Relaxed structures: K2MnS2

The amount of As in K2MnS2 was varied, by putting it in place of one S atom in cells of 20 and 10 atoms. In each cell the atoms and the lattice relaxed.

As substituting for S in K2MnS2 (Ibam), 12.5% As, spin-polarized, not the ground state, relaxed in r2SCAN:
20
Lattice="3.3608 -6.3392 -3.1643 -3.5464 -6.4262 3.1369 -6.8962 -0.1138 -6.289" pbc="T T T"
Mn -3.567 -6.484 -7.884
As -4.92 -7.823 -6.298
S -2.205 -5.128 -6.313
K -5.868 -4.468 -6.275
Mn -3.566 -6.459 -4.728
K -2.534 -10.876 -3.192
K 0.975 -8.263 -3.233
S -9.055 -7.775 -3.159
S -2.192 -7.696 -3.164
S 1.998 -5.09 -3.159
K -8.056 -4.753 -3.151
K -1.196 -4.565 -3.171
K -5.894 -8.36 -3.087
S -4.824 -5.08 -3.148
K -4.511 -1.906 -3.143
Mn -3.527 -6.408 -1.582
K -1.307 -8.373 -0.008
S -4.837 -7.762 -0.017
S -2.191 -5.111 -0.009
Mn -3.541 -6.411 1.557

As substituting for S in K2MnS2 (Ibam), 12.5% As, spin-polarized, not the ground state, relaxed in PBE:
20
Lattice="3.4148 -6.3972 -3.1952 -3.518 -6.4346 3.1572 -6.9137 -0.0747 -6.3318" pbc="T T T"
Mn -3.527 -6.469 -7.951
S -2.24 -5.172 -6.365
As -4.785 -7.832 -6.328
K -5.844 -4.523 -6.323
S -5.585 -1.332 -6.347
Mn -3.497 -6.453 -4.755
K -2.456 -10.921 -3.235
K 1.05 -8.31 -3.235
S -2.174 -7.71 -3.176
S -4.777 -5.127 -3.176
K -8.034 -4.725 -3.213
K -1.144 -4.554 -3.152
K -4.587 -1.933 -3.171
K -5.868 -8.361 -3.138
Mn -3.502 -6.435 -1.59
S -1.431 -11.547 -0.052
K -1.208 -8.355 -0.004
S -4.836 -7.752 -0.025
S -2.195 -5.128 -0.019
Mn -3.528 -6.426 1.556

As substituting for S in K2MnS2 (Ibam), 25% As, spin-polarized, not the ground state, relaxed in r2SCAN:
10
Lattice="0 0 6.3223 6.9694 0.2122 0 3.6819 6.5157 3.1612" pbc="T T T"
S 1.342 1.324 3.161
K 4.621 2.212 3.161
K 8.224 4.759 3.161
S 5.087 5.337 3.161
Mn 10.633 6.719 4.74
S 5.653 1.503 6.322
K 2.403 1.804 6.322
K 6.002 4.657 6.322
As 9.311 5.334 6.322
Mn 10.633 6.719 7.905

As substituting for S in K2MnS2 (Ibam), 25% As, spin-polarized, not the ground state, relaxed in PBE:
10
Lattice="0 0 6.3125 6.9879 0.1291 0 3.6136 6.5305 3.1563" pbc="T T T"
Mn 6.987 0.15 1.595
S 1.281 1.325 3.156
K 4.62 2.107 3.156
K 8.212 4.728 3.156
S 4.941 5.32 3.156
Mn 6.987 0.15 4.717
S 5.703 1.408 6.313
K 2.433 1.815 6.313
K 5.92 4.617 6.313
As 9.297 5.277 6.313
